KTaS3 (R3c)

This crystal was built from LiNbS3 (R3c; itself made from LiNbO3 by substitution) by replacing Nb by Ta, then replacing Li by K.

Our DFT code relaxed the cell in PBE, with our DFT code's soft PAW datasets, plane waves to 420 eV, Gaussian smearing of 0.02 eV. That geometry also served for the hybrid PBE0@PBE (GPAW). A copy was also relaxed with r2SCAN (our DFT code) and PBEsol (GPAW).

Computing times, on virtual CPUs of a shared Intel Xeon (Granite Rapids) server
Method | k-points | One run
PBE (our DFT code) | 5×5×5 | 51 s on 1 CPU
PBEsol (GPAW) | 5×5×5 | not given
r2SCAN (our DFT code) | 5×5×5 | 46 s on 1 CPU
PBE0@PBE (GPAW) | 3×3×3 | not given
One run is the wall time to compute the 10-atom cell from scratch, at fixed geometry with those k-points, plus any analysis of its bands, orbitals and charges, which differs between methods.

An atom moved by 0.8 Å as the cell relaxed, so its bonds may not be those that it was built with. A machine-learned potential finds that this structure, once disturbed, distorts and gains at least 43 meV per atom. The formation energy's elemental references include the S8 molecule. In PBE, the conduction edge lies off the points of symmetry and was only roughly located, which at times puts the electron mass 10% or more off.

Trigonal, R3c (No. 161, hexagonal axes), with a = 6.910 Å, c = 17.072 Å
K 6a (0, 0, 0.2430)
S 18b (0.1340, 0.3393, 0.0727)
Ta 6a (0, 0, 0.0107)

Ta has 6 S at 2.30 to 2.66 Å.

At 0 K, PBE finds a vibration that is very soft or unstable. The machine-learned potential PET-OMAD-S+D3(BJ) relaxes the crystal into a higher symmetry, or very nearly so.

Property | PBE | PBE0@PBE | r2SCAN | PBEsol
Band gap (eV) | 0.72 | 2.12 | 0.96 | 0.50
Formation energy (eV/atom) | −1.016 | n/a | n/a | −1.044
Volume per atom (Å³) | 23.53 | n/a | 23.16 | 22.27
Harmonic-mean electron mass (m_e) | 0.573 | n/a | n/a | 0.798
Highest TO phonon at Γ (cm⁻¹) | 470 | n/a | 491 | n/a

In PBE the gap is nearly direct; the valence edge is mainly S p; the conduction edge is mainly Ta d and S p. Local-orbital vdW-DF-cx in the program SIESTA disagrees on the formation energy, giving −1.315 eV/atom.